Relaxed structures: Hf3TiS2Se6

In Hf3TiS2Se6, one Se atom in 18 (site 4 of 6) was replaced by As, Sb or Bi. All runs used one cell of 36 atoms, in which the atoms and the lattice relaxed.

Hf3TiS2Se6 (P3m1), relaxed in r2SCAN+D3(BJ):
{"group": "P3m1", "cell": {"a": 3.675, "c": 24.306}, "sites": [["Hf", "1a", 0, 0, 0.2459], ["Hf", "1a", 0, 0, 0.505], ["Hf", "1a", 0, 0, 0.9977], ["S", "1b", "1/3", "2/3", 0.1887], ["S", "1b", "1/3", "2/3", 0.6937], ["Se", "1b", "1/3", "2/3", 0.4396], ["Se", "1b", "1/3", "2/3", 0.9324], ["Se", "1c", "2/3", "1/3", 0.0631], ["Se", "1c", "2/3", "1/3", 0.3122], ["Se", "1c", "2/3", "1/3", 0.5704], ["Se", "1c", "2/3", "1/3", 0.8068], ["Ti", "1a", 0, 0, 0.7445]]}

Hf3TiS2Se6 (P3m1), relaxed in rVV10:
{"group": "P3m1", "cell": {"a": 3.717, "c": 24.291}, "sites": [["Hf", "1a", 0, 0, 0.002], ["Hf", "1a", 0, 0, 0.4953], ["Hf", "1a", 0, 0, 0.7544], ["S", "1b", "1/3", "2/3", 0.3069], ["S", "1b", "1/3", "2/3", 0.8123], ["Se", "1b", "1/3", "2/3", 0.0687], ["Se", "1b", "1/3", "2/3", 0.562], ["Se", "1c", "2/3", "1/3", 0.1919], ["Se", "1c", "2/3", "1/3", 0.4286], ["Se", "1c", "2/3", "1/3", 0.6866], ["Se", "1c", "2/3", "1/3", 0.9353], ["Ti", "1a", 0, 0, 0.256]]}

Hf3TiS2Se6 (P3m1), relaxed in HSE06+D3(BJ):
{"group": "P3m1", "cell": {"a": 3.626, "c": 23.419}, "sites": [["Hf", "1a", 0, 0, 0.2461], ["Hf", "1a", 0, 0, 0.5048], ["Hf", "1a", 0, 0, 0.9975], ["S", "1b", "1/3", "2/3", 0.186], ["S", "1b", "1/3", "2/3", 0.6919], ["Se", "1b", "1/3", "2/3", 0.4364], ["Se", "1b", "1/3", "2/3", 0.929], ["Se", "1c", "2/3", "1/3", 0.0659], ["Se", "1c", "2/3", "1/3", 0.3154], ["Se", "1c", "2/3", "1/3", 0.5732], ["Se", "1c", "2/3", "1/3", 0.8091], ["Ti", "1a", 0, 0, 0.7449]]}

As substituting for Se (site 4 of 6) in Hf3TiS2Se6 (P3m1), 1 in 18, relaxed in r2SCAN+D3(BJ):
{"group": "P31m", "cell": {"a": 6.357, "c": 24.031}, "sites": [["As", "1a", 0, 0, 0.4269], ["Hf", "3c", 0, 0.329, 0.4936], ["Hf", "3c", 0, 0.3333, 0.7529], ["Hf", "3c", 0, 0.3333, 0.0029], ["S", "3c", 0, 0.6667, 0.811], ["S", "3c", 0, 0.6685, 0.3085], ["Se", "1a", 0, 0, 0.194], ["Se", "1a", 0, 0, 0.6859], ["Se", "1a", 0, 0, 0.9367], ["Se", "2b", "1/3", "2/3", 0.1942], ["Se", "2b", "1/3", "2/3", 0.4278], ["Se", "2b", "1/3", "2/3", 0.686], ["Se", "2b", "1/3", "2/3", 0.9367], ["Se", "3c", 0, 0.6644, 0.5606], ["Se", "3c", 0, 0.6667, 0.0691], ["Ti", "3c", 0, 0.3335, 0.257]]}

As substituting for Se (site 4 of 6) in Hf3TiS2Se6 (P3m1), 1 in 18, relaxed in rVV10:
{"group": "P31m", "cell": {"a": 6.429, "c": 24.117}, "sites": [["As", "1a", 0, 0, 0.426], ["Hf", "3c", 0, 0.3285, 0.4941], ["Hf", "3c", 0, 0.3333, 0.7536], ["Hf", "3c", 0, 0.3333, 0.0025], ["S", "3c", 0, 0.6667, 0.8121], ["S", "3c", 0, 0.6686, 0.3085], ["Se", "1a", 0, 0, 0.1925], ["Se", "1a", 0, 0, 0.6853], ["Se", "1a", 0, 0, 0.9352], ["Se", "2b", "1/3", "2/3", 0.1928], ["Se", "2b", "1/3", "2/3", 0.4272], ["Se", "2b", "1/3", "2/3", 0.6854], ["Se", "2b", "1/3", "2/3", 0.9352], ["Se", "3c", 0, 0.664, 0.5622], ["Se", "3c", 0, 0.6667, 0.0698], ["Ti", "3c", 0, 0.3335, 0.257]]}

As substituting for Se (site 4 of 6) in Hf3TiS2Se6 (P3m1), 1 in 18, relaxed in HSE06+D3(BJ):
{"group": "P31m", "cell": {"a": 6.263, "c": 23.303}, "sites": [["As", "1a", 0, 0, 0.5762], ["Hf", "3c", 0, 0.6667, 0.997], ["Hf", "3c", 0, 0.6667, 0.2468], ["Hf", "3c", 0, 0.6712, 0.5061], ["S", "3c", 0, 0.3313, 0.6901], ["S", "3c", 0, 0.3333, 0.1861], ["Se", "1a", 0, 0, 0.0659], ["Se", "1a", 0, 0, 0.3166], ["Se", "1a", 0, 0, 0.8083], ["Se", "2b", "1/3", "2/3", 0.0659], ["Se", "2b", "1/3", "2/3", 0.3165], ["Se", "2b", "1/3", "2/3", 0.5748], ["Se", "2b", "1/3", "2/3", 0.8081], ["Se", "3c", 0, 0.3333, 0.928], ["Se", "3c", 0, 0.3363, 0.4364], ["Ti", "3c", 0, 0.6664, 0.7436]]}

Sb substituting for Se (site 4 of 6) in Hf3TiS2Se6 (P3m1), 1 in 18, relaxed in r2SCAN+D3(BJ):
{"group": "P31m", "cell": {"a": 6.353, "c": 24.384}, "sites": [["Hf", "3c", 0, 0.6647, 0.5024], ["Hf", "3c", 0, 0.6667, 0.2451], ["Hf", "3c", 0, "2/3", 0.9978], ["S", "3c", 0, 0.3317, 0.6948], ["S", "3c", 0, 0.3333, 0.1879], ["Sb", "1a", 0, 0, 0.5822], ["Se", "1a", 0, 0, 0.0631], ["Se", "1a", 0, 0, 0.3113], ["Se", "1a", 0, 0, 0.808], ["Se", "2b", "1/3", "2/3", 0.0631], ["Se", "2b", "1/3", "2/3", 0.3113], ["Se", "2b", "1/3", "2/3", 0.5695], ["Se", "2b", "1/3", "2/3", 0.808], ["Se", "3c", 0, 0.3328, 0.4373], ["Se", "3c", 0, 0.3333, 0.9325], ["Ti", "3c", 0, 0.6658, 0.7461]]}

Sb substituting for Se (site 4 of 6) in Hf3TiS2Se6 (P3m1), 1 in 18, relaxed in rVV10:
{"group": "P31m", "cell": {"a": 6.427, "c": 24.39}, "sites": [["Hf", "3c", 0, 0.6644, 0.5018], ["Hf", "3c", 0, 0.6666, 0.2446], ["Hf", "3c", 0, "2/3", 0.9981], ["S", "3c", 0, 0.3309, 0.6945], ["S", "3c", 0, 0.3333, 0.1869], ["Sb", "1a", 0, 0, 0.5831], ["Se", "1a", 0, 0, 0.0647], ["Se", "1a", 0, 0, 0.3122], ["Se", "1a", 0, 0, 0.8096], ["Se", "2b", "1/3", "2/3", 0.0647], ["Se", "2b", "1/3", "2/3", 0.3122], ["Se", "2b", "1/3", "2/3", 0.5702], ["Se", "2b", "1/3", "2/3", 0.8095], ["Se", "3c", 0, 0.3329, 0.4355], ["Se", "3c", 0, 0.3333, 0.9316], ["Ti", "3c", 0, 0.6656, 0.7461]]}

Sb substituting for Se (site 4 of 6) in Hf3TiS2Se6 (P3m1), 1 in 18, relaxed in HSE06+D3(BJ):
{"group": "P31m", "cell": {"a": 6.263, "c": 23.588}, "sites": [["Hf", "3c", 0, 0.3333, 0.0022], ["Hf", "3c", 0, 0.3334, 0.7548], ["Hf", "3c", 0, 0.3347, 0.498], ["S", "3c", 0, 0.6667, 0.8147], ["S", "3c", 0, 0.6684, 0.3067], ["Sb", "1a", 0, 0, 0.4155], ["Se", "1a", 0, 0, 0.1899], ["Se", "1a", 0, 0, 0.6859], ["Se", "1a", 0, 0, 0.9341], ["Se", "2b", "1/3", "2/3", 0.1898], ["Se", "2b", "1/3", "2/3", 0.4279], ["Se", "2b", "1/3", "2/3", 0.6859], ["Se", "2b", "1/3", "2/3", 0.9341], ["Se", "3c", 0, 0.6663, 0.5659], ["Se", "3c", 0, 0.6667, 0.0704], ["Ti", "3c", 0, 0.3346, 0.2537]]}

Bi substituting for Se (site 4 of 6) in Hf3TiS2Se6 (P3m1), 1 in 18, relaxed in r2SCAN+D3(BJ):
{"group": "P31m", "cell": {"a": 6.349, "c": 24.545}, "sites": [["Bi", "1a", 0, 0, 0.5854], ["Hf", "3c", 0, 0.6632, 0.4998], ["Hf", "3c", 0, 0.6666, 0.2442], ["Hf", "3c", 0, 0.6667, 0.9984], ["S", "3c", 0, 0.3321, 0.6967], ["S", "3c", 0, 0.3333, 0.1874], ["Se", "1a", 0, 0, 0.0633], ["Se", "1a", 0, 0, 0.3101], ["Se", "1a", 0, 0, 0.8094], ["Se", "2b", "1/3", "2/3", 0.0633], ["Se", "2b", "1/3", "2/3", 0.3101], ["Se", "2b", "1/3", "2/3", 0.5675], ["Se", "2b", "1/3", "2/3", 0.8094], ["Se", "3c", 0, 0.3325, 0.4357], ["Se", "3c", 0, 0.3333, 0.9335], ["Ti", "3c", 0, 0.6656, 0.7479]]}

Bi substituting for Se (site 4 of 6) in Hf3TiS2Se6 (P3m1), 1 in 18, relaxed in rVV10:
{"group": "P31m", "cell": {"a": 6.417, "c": 24.596}, "sites": [["Bi", "1a", 0, 0, 0.4132], ["Hf", "3c", 0, 0.3333, 0.0012], ["Hf", "3c", 0, 0.3334, 0.7564], ["Hf", "3c", 0, 0.3377, 0.5011], ["S", "3c", 0, 0.6667, 0.8137], ["S", "3c", 0, 0.6682, 0.3035], ["Se", "1a", 0, 0, 0.189], ["Se", "1a", 0, 0, 0.6892], ["Se", "1a", 0, 0, 0.9351], ["Se", "2b", "1/3", "2/3", 0.189], ["Se", "2b", "1/3", "2/3", 0.4317], ["Se", "2b", "1/3", "2/3", 0.6892], ["Se", "2b", "1/3", "2/3", 0.9351], ["Se", "3c", 0, 0.6667, 0.0673], ["Se", "3c", 0, 0.6674, 0.5663], ["Ti", "3c", 0, 0.3344, 0.2518]]}

Bi substituting for Se (site 4 of 6) in Hf3TiS2Se6 (P3m1), 1 in 18, relaxed in HSE06+D3(BJ):
{"group": "P31m", "cell": {"a": 6.255, "c": 23.757}, "sites": [["Bi", "1a", 0, 0, 0.5873], ["Hf", "3c", 0, 0.6635, 0.499], ["Hf", "3c", 0, 0.6666, 0.2441], ["Hf", "3c", 0, 0.6667, 0.9985], ["S", "3c", 0, 0.3329, 0.6956], ["S", "3c", 0, 0.3333, 0.1846], ["Se", "1a", 0, 0, 0.0662], ["Se", "1a", 0, 0, 0.3127], ["Se", "1a", 0, 0, 0.812], ["Se", "2b", "1/3", "2/3", 0.0662], ["Se", "2b", "1/3", "2/3", 0.3127], ["Se", "2b", "1/3", "2/3", 0.57], ["Se", "2b", "1/3", "2/3", 0.8121], ["Se", "3c", 0, 0.3333, 0.9307], ["Se", "3c", 0, 0.3334, 0.4321], ["Ti", "3c", 0, 0.6655, 0.7487]]}
